Relaxed structures: Se

In pure Se, one Se atom in 27 was replaced by P, As or Sb. All runs used one cell of 27 atoms, in which the atoms and the lattice relaxed.

Se (P3221), relaxed in PBE+D3(BJ) (VASP):
{"group": "P3_221", "cell": {"a": 4.112, "c": 5.098}, "sites": [["Se", "3b", 0, 0.755, "5/6"]]}

P substituting for Se in Se (P3221), 1 in 27, relaxed in PBE+D3(BJ) (VASP):
27
Lattice="-6.1123 -3.5289 -5.1539 -6.037 3.6002 5.0111 -0.0994 7.0283 -5.0111" pbc="T T T"
P -6.728 4.438 -8.479
Se -5.236 3.618 -6.905
Se -6.7 2.682 -5.117
Se -8.719 6.201 -5.081
Se -4.836 -1.051 -4.959
Se -4.673 6.173 -5.048
Se -0.651 6.265 -4.898
Se -8.665 0.937 -3.468
Se -10.639 4.356 -3.468
Se -4.638 0.806 -3.408
Se -6.66 4.404 -3.412
Se -2.59 4.359 -3.399
Se -8.653 7.944 -3.393
Se -4.552 7.941 -3.384
Se -7.106 0.082 -1.786
Se -9.198 3.496 -1.751
Se -5.085 3.554 -1.752
Se -2.845 7.184 -1.834
Se -3.046 0.027 -1.744
Se -1.047 3.545 -1.711
Se -7.106 7.069 -1.729
Se -8.642 6.182 -0.052
Se -6.609 2.674 -0.03
Se -2.591 2.689 0.005
Se -4.502 6.207 -0.031
Se -6.557 4.464 1.63
Se -5.046 3.636 3.336

As substituting for Se in Se (P3221), 1 in 27, relaxed in PBE+D3(BJ) (VASP):
27
Lattice="-6.1486 -3.5499 -5.1682 -6.0484 3.5598 5.0391 -0.0587 7.018 -5.0391" pbc="T T T"
As -6.766 4.476 -8.513
Se -5.183 3.553 -6.858
Se -6.688 2.655 -5.132
Se -8.717 6.139 -5.115
Se -4.633 6.13 -5.074
Se -4.816 -1.04 -4.991
Se -0.609 6.194 -5
Se -8.703 0.916 -3.474
Se -10.668 4.318 -3.474
Se -4.638 0.799 -3.414
Se -2.555 4.333 -3.414
Se -6.661 4.38 -3.421
Se -8.647 7.868 -3.405
Se -4.545 7.904 -3.406
Se -7.148 0.048 -1.781
Se -9.204 3.456 -1.773
Se -2.864 7.14 -1.828
Se -3.057 -0.012 -1.745
Se -5.1 3.528 -1.746
Se -1.023 3.529 -1.704
Se -7.1 6.992 -1.731
Se -6.619 2.652 -0.034
Se -2.581 2.685 0.001
Se -8.619 6.116 -0.049
Se -4.505 6.169 -0.008
Se -6.576 4.429 1.641
Se -5.069 3.59 3.352

Sb substituting for Se in Se (P3221), 1 in 27, relaxed in PBE+D3(BJ) (VASP):
27
Lattice="-6.2131 -3.5871 -5.2072 -6.0812 3.5578 5.0675 -0.0405 7.0454 -5.0675" pbc="T T T"
Sb -6.841 4.52 -8.57
Se -5.137 3.49 -6.815
Se -6.725 2.642 -5.154
Se -8.778 6.148 -5.153
Se -4.643 6.147 -5.109
Se -4.849 -1.026 -5.018
Se -8.815 0.963 -3.502
Se -10.733 4.285 -3.502
Se -2.542 4.324 -3.455
Se -6.692 4.37 -3.451
Se -4.67 0.796 -3.422
Se -8.688 7.844 -3.41
Se -4.569 7.923 -3.443
Se -3.095 -0.029 -1.757
Se -7.254 0.081 -1.785
Se -9.233 3.455 -1.836
Se -5.146 3.529 -1.761
Se -7.132 6.94 -1.753
Se -2.903 7.167 -1.848
Se -1.029 3.553 -1.712
Se -6.669 9.674 -0.051
Se -6.658 2.656 -0.037
Se -2.618 2.757 -0.012
Se -8.619 6.081 -0.045
Se -4.551 6.159 0.038
Se -6.613 4.416 1.654
Se -5.1 3.58 3.356
